Crystal record: Lu2FeGaC (P4/mmm)

This crystal was built from Sc2FeGaC (P4/mmm) by replacing Sc by Lu.

Our DFT code relaxed the cell in r2SCAN, with our DFT code's soft PAW datasets, plane waves to 500 eV, Gaussian smearing of 0.1 eV. A copy was also relaxed with the hybrid HSE06 (our DFT code) and PBEsol (our DFT code).

Computing times, on virtual CPUs of a shared AMD EPYC server
Method | k-points | One run
r2SCAN (our DFT code) | 9×9×11 | 43 s on 1 CPU
r2SCAN (VASP) | 9×9×11 | not given
PBEsol (our DFT code) | 9×9×11 | 37 s on 1 CPU
r2SCAN+rVV10 (our DFT code) | 9×9×11 | 31 s on 1 CPU
HISS (our DFT code) | 7×7×9 | 53 s on 4 CPUs
HSE06 (our DFT code) | 7×7×9 | 40 s on 4 CPUs
PBEsol+DMFT (w2dynamics) | 14×10×10 | not given
One run is the wall time to compute the 5-atom cell from scratch, at fixed geometry with those k-points, plus any analysis of its bands, orbitals and charges, which differs between methods. DMFT's k-points and times are for primitive cells, which can have fewer atoms, and one run covers its bands and all the iterations of its loop.

A machine-learned potential finds that this structure, once disturbed, distorts and gains at least 8 meV per atom. The properties listed below are for a state with no moment on Fe. The formation energy's elemental references include diamond-cubic C. HSE06 tends to make a metal's bands too wide and its moments too large, so a GGA is often nearer to measurement. The density of states is a broadened average over interpolated bands, and can be 20% or more from the value at the Fermi level itself.

data_Lu2FeGaC
_symmetry_space_group_name_H-M 'P4/mmm'
_symmetry_Int_Tables_number 123
_cell_length_a 4.771
_cell_length_b 4.771
_cell_length_c 3.633
_cell_angle_alpha 90
_cell_angle_beta 90
_cell_angle_gamma 90
loop_
_atom_site_label
_atom_site_fract_x
_atom_site_fract_y
_atom_site_fract_z
C1 0 0 0.5
Lu1 0 0.5 0.5
Fe1 0 0 0
Ga1 0.5 0.5 0

At 0 K, PBEsol finds no imaginary vibration at the zone centre, though the machine-learned potential PET-OMat-S finds it unstable, with imaginary vibration in a supercell of 80 atoms (down to 37i cm⁻¹).

Formation energy (eV/atom): r2SCAN gives −0.423, HSE06 gives −0.172, PBEsol gives −0.475
Volume per atom (Å³): r2SCAN gives 16.54, HSE06 gives 16.68, PBEsol gives 16.18
Density of states at E_F (states/eV per atom): r2SCAN gives 0.58, HSE06 gives 0.41, PBEsol gives 0.58
Highest phonon at Γ (cm⁻¹): HSE06 gives 749, PBEsol gives 780

It has no band gap in r2SCAN. It has none in HISS or HSE06 either. VdW-DF2 in the program VASP disagrees on the volume per atom, giving 17.97 Å³. Dynamical mean-field theory (PBEsol+DMFT in w2dynamics; U = 6.6 eV and J = 0.82 eV on Fe d; no 4f states) describes the paramagnet at 600 K. Such results depend on U and J. The paramagnet is a Fermi liquid. It has a mass enhancement of 1.5 and no large unscreened d moment.